Relaxed structures: AgAu2

The amount of Ga in AgAu2 was varied, by putting it in place of one Au atom in cells of 27, 15 and 6 atoms. In each cell the atoms and the lattice relaxed.

Ga substituting for Au in AgAu2 (Immm), 5.56% Ga, relaxed in PBEsol (VASP):
{"group": "Imm2", "cell": {"a": 8.485, "b": 12.541, "c": 8.531}, "sites": [["Ag", "2a", 0, 0, 0.9927], ["Ag", "4c", 0.1663, 0.5, 0.5001], ["Ag", "4d", 0, 0.3328, 0.0012], ["Ag", "8e", 0.1672, 0.1693, 0.5013], ["Au", "2a", 0, 0, 0.6507], ["Au", "4c", 0.167, 0.5, 0.1674], ["Au", "4c", 0.1715, 0.5, 0.837], ["Au", "4d", 0, 0.3337, 0.3338], ["Au", "4d", 0, 0.3349, 0.6687], ["Au", "8e", 0.1648, 0.1633, 0.1689], ["Au", "8e", 0.1662, 0.1666, 0.8331], ["Ga", "2a", 0, 0, 0.3271]]}

Ga substituting for Au in AgAu2 (Immm), 10% Ga, relaxed in PBEsol (VASP):
15
Lattice="2.0532 0.0399 -6.0487 2.0532 -6.0487 0.0399 -4.1352 -4.0156 -4.0156" pbc="T T T"
Ag -0.004 -8.007 -8.013
Au -0.039 -3.993 -8.047
Au 2.1 -3.988 -6.051
Ag 0.015 -5.999 -6.02
Au -2.129 -3.973 -6.037
Au 0.01 -1.978 -6.031
Ag 2.053 0.006 -6.015
Au -0.038 -8.037 -4.009
Au -2.064 -6.044 -4.05
Au 2.035 -5.974 -3.981
Ag -0.044 -4.004 -4.025
Au 2.053 -2.059 -3.95
Au 0.01 -6.016 -1.988
Ga 2.053 -4.037 -1.971
Ag -0.025 -2.012 -2.017

Ga substituting for Au in AgAu2 (Immm), 25% Ga, relaxed in PBEsol (VASP) (doubtful):
6
Lattice="-2.0872 4.0086 -2.0229 2.0872 2.0229 -4.0086 -4.1758 -1.9884 -1.9884" pbc="T T T"
Au -2.088 4.057 -6.046
Ag 0 6.011 -6.011
Ag -2.088 2.037 -4.026
Au 0 3.99 -3.99
Au -2.088 0.051 -2.039
Ga 0 1.981 -1.981
